Relaxed structures: Bi4Sb2S2Te7

In Bi4Sb2S2Te7, one Bi atom in 8 (site 3 of 4) was replaced by Ge, Cd or Sn. All runs used one cell of 30 atoms, in which the atoms and the lattice relaxed.

Ge substituting for Bi (site 3 of 4) in Bi4Sb2S2Te7 (P1), 1 in 8, relaxed in rVV10:
30
Lattice="0.012 -8.6215 0.0545 11.3673 -2.171 -0.0433 -5.1083 4.2544 10.1418" pbc="T T T"
Bi 4.988 -8.611 1.787
Bi 4.985 -4.334 1.811
Bi 8.886 -6.482 2.002
Sb 1.235 -2.166 2.041
Bi 8.825 -2.165 2.045
Sb 1.239 -6.468 2.055
Te 6.22 -2.159 3.644
Te 6.251 -6.463 3.657
Te 2.485 0.021 3.722
Te 2.48 -4.303 3.754
Te -1.087 -2.147 3.839
Te -1.08 -6.447 3.863
Te 3.566 -6.568 6.345
Te 3.529 -2.244 6.322
Te 7.786 -4.285 6.43
Te 7.77 -0.161 6.395
S -0.058 -4.384 6.871
S -0.203 -0.075 6.9
Bi 5.056 -4.355 7.944
Bi 5.045 -0.082 7.923
Ge -2.389 -0.035 8.147
Sb 0.878 2.051 8.229
Bi -2.431 -4.364 8.26
Sb 0.891 -2.22 8.265
S -1.16 2.114 10.007
Te 6.281 -6.537 10.128
Te 2.487 -4.383 10.08
S -1.156 -2.251 10.069
Te -5.044 -0.052 10.148
Te 2.475 -0.064 10.062

Cd substituting for Bi (site 3 of 4) in Bi4Sb2S2Te7 (P1), 1 in 8, relaxed in rVV10:
30
Lattice="0.0294 -8.6481 0.0678 11.3952 -2.2005 -0.0133 -5.1034 4.2625 10.1034" pbc="T T T"
Bi 5.015 -8.642 1.83
Bi 4.991 -4.346 1.793
Bi 8.838 -2.193 2.049
Bi 8.913 -6.557 2.083
Sb 1.27 -6.494 2.059
Sb 1.233 -2.175 2.058
Te 6.286 -6.507 3.661
Te 6.231 -2.185 3.652
Te 2.494 0.031 3.728
Te 2.509 -4.307 3.763
Te -1.094 -2.14 3.838
Te -1.05 -6.456 3.875
Te 3.611 -6.617 6.34
Te 3.584 -2.285 6.31
Te 7.754 -0.074 6.346
Te 7.769 -4.364 6.465
S -0.033 -4.291 6.841
S -0.095 -0.127 6.956
Bi 5.092 -0.082 7.882
Bi 5.07 -4.409 7.956
Cd -2.49 0.039 8.145
Bi -2.408 -4.347 8.2
Sb 0.919 -2.295 8.237
Sb 0.927 1.892 8.256
S -1.172 1.965 9.95
Te 2.538 -4.415 10.115
S -1.131 -2.269 10.064
Te 2.534 -0.052 10.061
Te -4.924 -0.048 10.058
Te -5.054 -4.381 10.156

Sn substituting for Bi (site 3 of 4) in Bi4Sb2S2Te7 (P1), 1 in 8, relaxed in rVV10:
30
Lattice="0.0022 -8.6767 0.0153 11.3418 -2.172 0.0159 -5.0315 4.3219 10.1227" pbc="T T T"
Bi 4.927 -8.676 1.82
Bi 4.94 -4.347 1.836
Sb 1.299 -6.511 1.965
Sb 1.284 -2.163 1.978
Bi 8.868 -6.509 2.061
Bi 8.841 -2.165 2.075
Te 6.198 -6.492 3.693
Te 2.43 -4.346 3.713
Te 6.197 -2.172 3.675
Te 2.42 -0.003 3.722
Te -1.064 -6.494 3.788
Te -1.075 -2.163 3.785
Te 3.567 -6.531 6.356
Te 7.783 -4.323 6.44
Te 3.548 -2.191 6.354
Te 7.792 -0.055 6.435
S 0.046 -4.364 6.817
S -0.006 -0.025 6.849
Bi 5.071 -4.352 8.002
Bi 5.076 -0.02 7.985
Bi -2.327 -4.355 8.229
Sb 1.075 -2.177 8.173
Sb 1.074 2.138 8.159
Sn -2.304 -0.009 8.266
Te 6.306 -6.535 10.085
Te 2.515 -4.358 10.077
S -1.205 -2.188 10.115
Te 6.322 -2.196 10.098
Te 2.53 -0.016 10.062
S -1.191 2.151 10.089
